Relaxed structures: Cs2IrClBr5

Films of Cs2IrClBr5 with (100) faces were cut to different thicknesses. Each has the bulk's composition, and bare surfaces. Indices refer to the conventional cell of the ordered crystal (I4mm). On the cubic axes of the simpler crystal in which Cl and Br aren't told apart, (100) is of the type {110}. The in-plane lattice was held at the bulk's, and all atoms relaxed.

The (100) surface of Cs2IrClBr5 (I4mm), 3.7 Å film, spin-polarized, relaxed in r2SCAN:
9
Lattice="7.4938 0 0 0 10.844 0 0 0 16.4931" pbc="T T F"
Br 2.01 2.704 6.477
Br 5.483 2.704 6.477
Cs 0 0.294 8.247
Cl 3.747 0.335 8.247
Ir 3.747 2.713 8.247
Cs 0 5.118 8.247
Br 3.747 5.231 8.247
Br 2.01 2.704 10.016
Br 5.483 2.704 10.016

The (100) surface of Cs2IrClBr5 (I4mm), 3.7 Å film, spin-polarized, relaxed in PBEsol:
9
Lattice="7.3655 0 0 0 10.6231 0 0 0 16.4931" pbc="T T F"
Br 1.957 2.649 6.478
Br 5.409 2.649 6.478
Cs 0 0.33 8.247
Cl 3.683 0.325 8.247
Ir 3.683 2.657 8.247
Cs 0 4.97 8.247
Br 3.683 5.129 8.247
Br 1.957 2.649 10.015
Br 5.409 2.649 10.015

The (100) surface of Cs2IrClBr5 (I4mm), 7.4 Å film, spin-polarized, relaxed in r2SCAN:
18
Lattice="7.4938 0 0 0 10.844 0 0 0 20.1759" pbc="T T F"
Br 1.989 2.676 6.557
Br 5.505 2.676 6.557
Br 3.747 5.191 8.211
Cs 0 0.143 8.325
Ir 3.747 2.704 8.288
Cs 0 5.291 8.315
Cl 3.747 0.355 8.358
Br 1.998 2.735 10.093
Br 5.496 2.735 10.093
Br 1.749 8.157 10.083
Br 5.745 8.157 10.083
Cl 0 5.777 11.818
Cs 3.747 5.565 11.851
Ir 0 8.126 11.888
Cs 3.747 10.713 11.861
Br 0 10.613 11.965
Br 1.758 8.098 13.619
Br 5.736 8.098 13.619

The (100) surface of Cs2IrClBr5 (I4mm), 7.4 Å film, spin-polarized, relaxed in PBEsol:
18
Lattice="7.3655 0 0 0 10.6231 0 0 0 20.1759" pbc="T T F"
Br 1.943 2.628 6.622
Br 5.422 2.628 6.622
Cs 0 0.145 8.337
Br 3.683 5.122 8.285
Cl 3.683 0.324 8.382
Ir 3.683 2.656 8.354
Cs 0 5.163 8.358
Br 1.733 7.983 10.039
Br 5.633 7.983 10.039
Br 1.95 2.671 10.137
Br 5.416 2.671 10.137
Cs 3.683 5.456 11.839
Cl 0 5.635 11.794
Ir 0 7.968 11.822
Cs 3.683 10.474 11.818
Br 0 10.433 11.891
Br 1.74 7.94 13.554
Br 5.626 7.94 13.554

The (100) surface of Cs2IrClBr5 (I4mm), 11.0 Å film, spin-polarized, relaxed in r2SCAN:
27
Lattice="7.4938 0 0 0 10.844 0 0 0 23.8588" pbc="T T F"
Br 1.987 2.692 6.469
Br 5.507 2.692 6.469
Cs 0 0.114 8.246
Ir 3.747 2.706 8.198
Br 3.747 5.196 8.166
Cl 3.747 0.354 8.264
Cs 0 5.304 8.312
Br 1.996 2.716 9.988
Br 5.497 2.716 9.988
Br 1.749 8.132 10.144
Br 5.745 8.132 10.144
Cs 3.747 5.463 11.929
Cl 0 5.793 11.929
Ir 0 8.138 11.929
Br 0 10.612 11.929
Cs 3.747 10.807 11.929
Br 1.749 8.132 13.715
Br 5.745 8.132 13.715
Br 1.996 2.716 13.871
Br 5.497 2.716 13.871
Cs 0 5.304 15.546
Cs 0 0.114 15.612
Cl 3.747 0.354 15.595
Ir 3.747 2.706 15.661
Br 3.747 5.196 15.692
Br 1.987 2.692 17.389
Br 5.507 2.692 17.389

The (100) surface of Cs2IrClBr5 (I4mm), 11.0 Å film, spin-polarized, relaxed in PBEsol:
27
Lattice="7.3655 0 0 0 10.6231 0 0 0 23.8588" pbc="T T F"
Br 1.94 2.631 6.566
Br 5.426 2.631 6.566
Cs 0 0.119 8.329
Cl 3.683 0.322 8.34
Ir 3.683 2.654 8.296
Br 3.683 5.121 8.259
Cs 0 5.181 8.392
Br 1.943 2.663 10.061
Br 5.422 2.663 10.061
Br 1.736 7.967 10.164
Br 5.63 7.967 10.164
Cs 3.683 5.356 11.929
Cl 0 5.636 11.929
Ir 0 7.972 11.929
Br 0 10.436 11.929
Cs 3.683 10.591 11.929
Br 1.736 7.967 13.694
Br 5.63 7.967 13.694
Br 1.943 2.663 13.798
Br 5.422 2.663 13.798
Cs 0 0.119 15.53
Cl 3.683 0.322 15.518
Cs 0 5.181 15.467
Ir 3.683 2.654 15.563
Br 3.683 5.121 15.6
Br 1.94 2.631 17.293
Br 5.426 2.631 17.293

The (100) surface of Cs2IrClBr5 (I4mm), 14.7 Å film, spin-polarized, relaxed in r2SCAN:
36
Lattice="7.4938 0 0 0 10.844 0 0 0 27.5416" pbc="T T F"
Br 1.989 2.675 6.442
Br 5.505 2.675 6.442
Br 3.747 5.186 8.129
Cs 0 0.117 8.23
Ir 3.747 2.699 8.174
Cl 3.747 0.351 8.258
Cs 0 5.296 8.271
Br 1.993 2.719 9.962
Br 5.501 2.719 9.962
Br 1.758 8.142 10.072
Br 5.736 8.142 10.072
Cl 0 5.787 11.845
Ir 0 8.137 11.845
Cs 3.747 0.014 11.927
Cs 3.747 5.428 11.884
Br 0 10.62 11.887
Br 1.762 8.131 13.603
Br 5.732 8.131 13.603
Br 1.985 2.709 13.939
Br 5.509 2.709 13.939
Cs 0 5.436 15.615
Cs 0 0.006 15.657
Cl 3.747 0.365 15.696
Ir 3.747 2.715 15.697
Br 3.747 5.198 15.654
Br 1.989 2.72 17.469
Br 5.505 2.72 17.469
Br 1.754 8.141 17.579
Br 5.739 8.141 17.579
Cs 3.747 5.539 19.311
Cl 0 5.773 19.284
Cs 3.747 10.718 19.271
Ir 0 8.121 19.367
Br 0 10.608 19.413
Br 1.758 8.097 21.1
Br 5.736 8.097 21.1

The (100) surface of Cs2IrClBr5 (I4mm), 14.7 Å film, spin-polarized, relaxed in PBEsol:
36
Lattice="7.3655 0 0 0 10.6231 0 0 0 27.5416" pbc="T T F"
Br 1.944 2.628 6.59
Br 5.421 2.628 6.59
Cs 0 0.12 8.329
Ir 3.683 2.652 8.326
Br 3.683 5.117 8.283
Cl 3.683 0.321 8.369
Cs 0 5.175 8.39
Br 1.94 2.661 10.088
Br 5.425 2.661 10.088
Br 1.739 7.971 10.118
Br 5.627 7.971 10.118
Cs 3.683 5.331 11.944
Cl 0 5.637 11.894
Ir 0 7.972 11.882
Br 0 10.438 11.91
Cs 3.683 10.611 11.957
Br 1.744 7.962 13.629
Br 5.621 7.962 13.629
Br 1.939 2.651 13.913
Br 5.427 2.651 13.913
Cs 0 0.02 15.598
Cl 3.683 0.325 15.647
Br 3.683 5.126 15.631
Cs 0 5.299 15.584
Ir 3.683 2.66 15.659
Br 1.944 2.66 17.423
Br 5.421 2.66 17.423
Br 1.742 7.973 17.453
Br 5.623 7.973 17.453
Cs 3.683 5.432 19.213
Cl 0 5.632 19.172
Ir 0 7.963 19.215
Cs 3.683 10.487 19.151
Br 0 10.429 19.258
Br 1.739 7.94 20.952
Br 5.627 7.94 20.952
